Relaxed structures: MgMnIn4Se8

In MgMnIn4Se8, one Se atom in 16 (next to 3 In and 1 Mg) was replaced by S or Bi. All runs used one cell of 28 atoms, in which the atoms and the lattice relaxed.

MgMnIn4Se8 (R3m), spin-polarized, not the ground state, relaxed in r2SCAN:
{"group": "R3m", "cell": {"a": 8.027, "c": 19.467}, "sites": [["In", "3a", 0, 0, 0.7613], ["In", "9b", 0.0091, 0.5046, 0.8819], ["Mg", "3a", 0, 0, 0.0003], ["Mn", "3a", 0, 0, 0.3757], ["Se", "3a", 0, 0, 0.1348], ["Se", "3a", 0, 0, 0.6242], ["Se", "9b", 0.03, 0.515, 0.1314], ["Se", "9b", 0.1773, 0.3546, 0.9625]]}

S substituting for Se (next to 3 In and 1 Mg) in MgMnIn4Se8 (R3m), 1 in 16, spin-polarized, not the ground state, relaxed in r2SCAN:
28
Lattice="-4.0039 6.935 0 4.0039 6.935 0 -4.0039 2.3117 -12.9254" pbc="T T T"
Mg 0 9.247 -12.753
Mn -4.004 6.935 -12.136
In -4.004 11.558 -11.095
Se -2.182 5.883 -10.396
Se -4.004 9.039 -10.396
Se -1.822 12.818 -10.396
S 0 9.247 -10.248
In -4.004 4.54 -8.782
In -6.078 8.133 -8.782
In -1.93 8.133 -8.782
Se -4.004 6.935 -7.308
Se -2.13 3.394 -7.207
Se 0 7.083 -7.207
Se -1.874 10.329 -7.207
Mg 0 4.623 -6.464
Mn 0 9.247 -5.642
In -4.004 6.935 -4.646
Se -1.822 8.195 -3.921
Se 1.822 8.195 -3.921
Se 0 11.35 -3.921
Se 0 4.623 -3.843
In -1.949 3.498 -2.282
In 0 6.874 -2.282
In -2.055 10.433 -2.282
Se 0 9.247 -0.824
Se 0 2.436 -0.715
Se -1.894 5.717 -0.715
Se 1.894 5.717 -0.715

S substituting for Se (next to 3 In and 1 Mg) in MgMnIn4Se8 (R3m), 1 in 16, spin-polarized, not the ground state, relaxed in PBEsol:
28
Lattice="-3.9826 6.898 0 3.9826 6.898 0 -3.9826 2.2993 -12.8219" pbc="T T T"
Mg 0 9.197 -12.641
Mn -3.983 6.898 -12.028
In -3.983 11.497 -11.009
Se -2.199 5.868 -10.344
Se -3.983 8.958 -10.344
Se -1.784 12.766 -10.344
S 0 9.197 -10.153
In -3.983 4.522 -8.715
In -6.041 8.086 -8.715
In -1.925 8.086 -8.715
Se -3.983 6.898 -7.269
Se -2.142 3.362 -7.115
Se 0 7.072 -7.115
Se -1.841 10.26 -7.115
Mg -3.983 11.497 -6.419
Mn 0 9.197 -5.585
In -3.983 6.898 -4.618
Se -1.786 8.166 -3.919
Se 1.786 8.166 -3.919
Se 0 11.26 -3.919
Se 0 4.599 -3.806
In -1.944 3.476 -2.268
In 0 6.844 -2.268
In -2.038 10.374 -2.268
Se 0 9.197 -0.833
Se 0 2.45 -0.674
Se -1.86 5.673 -0.674
Se 1.86 5.673 -0.674

Bi substituting for Se (next to 3 In and 1 Mg) in MgMnIn4Se8 (R3m), 1 in 16, spin-polarized, not the ground state, relaxed in r2SCAN:
28
Lattice="-4.0187 6.9606 0 4.0187 6.9606 0 -4.0187 2.3202 -13.2175" pbc="T T T"
Mn -4.019 6.961 -12.287
In -4.019 11.601 -11.403
Bi 0 9.281 -10.743
Se -2.174 5.896 -10.605
Se -4.019 9.091 -10.605
Se -1.845 12.856 -10.605
In -4.019 4.57 -8.849
In -6.089 8.156 -8.849
In -1.948 8.156 -8.849
Se -4.019 6.961 -7.46
Se -2.128 3.412 -7.247
Se 0 7.097 -7.247
Se -1.891 10.373 -7.247
Mg 0 4.64 -6.534
Mn 0 9.281 -5.728
In -4.019 6.961 -4.748
Se -1.839 8.219 -3.985
Se 1.839 8.219 -3.985
Se 0 11.404 -3.985
Se 0 4.64 -3.932
In -1.944 3.518 -2.358
In 0 6.886 -2.358
In -2.074 10.479 -2.358
Se 0 9.281 -0.881
Se 0 2.512 -0.765
Se -1.843 5.704 -0.765
Se 1.843 5.704 -0.765
Mg -4.019 6.961 -0.454

Bi substituting for Se (next to 3 In and 1 Mg) in MgMnIn4Se8 (R3m), 1 in 16, spin-polarized, not the ground state, relaxed in PBEsol:
28
Lattice="-3.9884 6.9081 0 3.9884 6.9081 0 -3.9884 2.3027 -13.0892" pbc="T T T"
Mn -3.988 6.908 -12.125
In -3.988 11.514 -11.316
Se -2.191 5.87 -10.568
Se -3.988 8.984 -10.568
Bi 0 9.211 -10.619
Se -1.798 12.778 -10.568
In -3.988 4.523 -8.786
In -6.054 8.101 -8.786
In -1.923 8.101 -8.786
Se -3.988 6.908 -7.441
Se -2.148 3.365 -7.092
Se 0 7.086 -7.092
Se -1.84 10.273 -7.092
Mg 0 4.605 -6.445
Mn 0 9.211 -5.651
In -3.988 6.908 -4.752
Se -1.786 8.18 -3.991
Se 1.786 8.18 -3.991
Se 0 11.273 -3.991
Se 0 4.605 -3.873
In -1.934 3.489 -2.328
In 0 6.838 -2.328
In -2.055 10.397 -2.328
Se 0 9.211 -0.898
Se 0 2.523 -0.708
Se -1.804 5.647 -0.708
Se 1.804 5.647 -0.708
Mg -3.988 6.908 -0.452
